Relaxed structures: HfZr5N6

Biaxial strain was applied to HfZr5N6 in the (001) plane. Positive strain is tensile. Indices refer to the conventional cell of the ordered crystal (Cm). On the hexagonal axes of the simpler crystal in which Zr and Hf aren't told apart, (001) is of the type {10-11}. The atoms and the rest of the lattice relaxed, so that the only stress is the imposed one.

HfZr5N6 (Cm), -0.8% biaxial strain in the (001) plane, relaxed in PBEsol (VASP):
{"group": "Cm", "cell": {"a": 12.061, "b": 3.132, "c": 7.75, "beta": 107.98}, "sites": [["Hf", "2a", 0.1942, 0.5, 0.6387], ["N", "2a", 0.0004, 0, 0.0002], ["N", "2a", 0.0015, 0.5, 0.5023], ["N", "2a", 0.1664, 0, 0.8297], ["N", "2a", 0.1674, 0.5, 0.3361], ["N", "2a", 0.3309, 0, 0.6651], ["N", "2a", 0.3335, 0.5, 0.1667], ["Zr", "2a", 0.028, 0, 0.3062], ["Zr", "2a", 0.1391, 0.5, 0.0274], ["Zr", "2a", 0.3058, 0, 0.3612], ["Zr", "2a", 0.3612, 0, 0.9721], ["Zr", "2a", 0.4718, 0.5, 0.6944]]}

HfZr5N6 (Cm), -1.6% biaxial strain in the (001) plane, relaxed in PBEsol (VASP):
{"group": "Cm", "cell": {"a": 11.964, "b": 3.107, "c": 7.79, "beta": 107.87}, "sites": [["Hf", "2a", 0.1941, 0.5, 0.6388], ["N", "2a", 0.0004, 0, 0.0002], ["N", "2a", 0.0015, 0.5, 0.5022], ["N", "2a", 0.1664, 0, 0.8298], ["N", "2a", 0.1674, 0.5, 0.3361], ["N", "2a", 0.3309, 0, 0.665], ["N", "2a", 0.3335, 0.5, 0.1667], ["Zr", "2a", 0.028, 0, 0.3063], ["Zr", "2a", 0.1391, 0.5, 0.0272], ["Zr", "2a", 0.3059, 0, 0.3611], ["Zr", "2a", 0.3612, 0, 0.9723], ["Zr", "2a", 0.4717, 0.5, 0.6943]]}

HfZr5N6 (Cm), -2.4% biaxial strain in the (001) plane, relaxed in PBEsol (VASP):
{"group": "Cm", "cell": {"a": 11.867, "b": 3.081, "c": 7.83, "beta": 107.74}, "sites": [["Hf", "2a", 0.1941, 0.5, 0.639], ["N", "2a", 0.0004, 0, 0.0002], ["N", "2a", 0.0015, 0.5, 0.5022], ["N", "2a", 0.1664, 0, 0.8299], ["N", "2a", 0.1674, 0.5, 0.336], ["N", "2a", 0.3308, 0, 0.6649], ["N", "2a", 0.3335, 0.5, 0.1667], ["Zr", "2a", 0.028, 0, 0.3065], ["Zr", "2a", 0.1391, 0.5, 0.027], ["Zr", "2a", 0.3059, 0, 0.361], ["Zr", "2a", 0.3612, 0, 0.9724], ["Zr", "2a", 0.4717, 0.5, 0.6942]]}

HfZr5N6 (Cm), -2.4% biaxial strain in the (001) plane, other dimensions held, relaxed in PBEsol (VASP):
{"group": "Cm", "cell": {"a": 11.867, "b": 3.081, "c": 7.694, "beta": 107.69}, "sites": [["Hf", "2a", 0.1941, 0.5, 0.6386], ["N", "2a", 0.0004, 0, 0.0002], ["N", "2a", 0.0014, 0.5, 0.5022], ["N", "2a", 0.1663, 0, 0.8299], ["N", "2a", 0.1674, 0.5, 0.3359], ["N", "2a", 0.331, 0, 0.6651], ["N", "2a", 0.3335, 0.5, 0.1667], ["Zr", "2a", 0.0279, 0, 0.306], ["Zr", "2a", 0.1392, 0.5, 0.0275], ["Zr", "2a", 0.306, 0, 0.3614], ["Zr", "2a", 0.3611, 0, 0.972], ["Zr", "2a", 0.4718, 0.5, 0.6946]]}
